Relaxed structures: Ga5AlN6

In Ga5AlN6, every Al atom was replaced by Sc or In. Each began in the structure of Ga5AlN6, and the atoms and the lattice relaxed within its symmetry.

Ga5AlN6 (R3), relaxed in PBEsol:
{"group": "R3", "cell": {"a": 5.49, "c": 15.472}, "sites": [["Al", "3a", 0, 0, 0.1672], ["Ga", "3a", 0, 0, 0.501], ["Ga", "3a", 0, 0, 0.8332], ["Ga", "9b", 0.0007, 0.6656, 0.6669], ["N", "3a", 0, 0, 0.0441], ["N", "3a", 0, 0, 0.3752], ["N", "3a", 0, 0, 0.7071], ["N", "9b", 0.0076, 0.6676, 0.8739]]}

Ga5InN6 (R3), relaxed in PBEsol:
{"group": "R3", "cell": {"a": 5.616, "c": 15.806}, "sites": [["Ga", "3a", 0, 0, 0.498], ["Ga", "3a", 0, 0, 0.8355], ["Ga", "9b", 0.0028, 0.6734, 0.6667], ["In", "3a", 0, 0, 0.1687], ["N", "3a", 0, 0, 0.0344], ["N", "3a", 0, 0, 0.3718], ["N", "3a", 0, 0, 0.7108], ["N", "9b", 0.0032, 0.6427, 0.2102]]}

Ga5ScN6 (R3), held on the lattice of Ga5AlN6, relaxed in PBEsol:
{"group": "R3", "cell": {"a": 5.49, "c": 15.472}, "sites": [["Ga", "3a", 0, 0, 0.1655], ["Ga", "3a", 0, 0, 0.5029], ["Ga", "9b", 0.0072, 0.672, 0.0001], ["N", "3a", 0, 0, 0.2902], ["N", "3a", 0, 0, 0.6296], ["N", "3a", 0, 0, 0.9606], ["N", "9b", 0.0221, 0.6861, 0.1241], ["Sc", "3a", 0, 0, 0.8286]]}
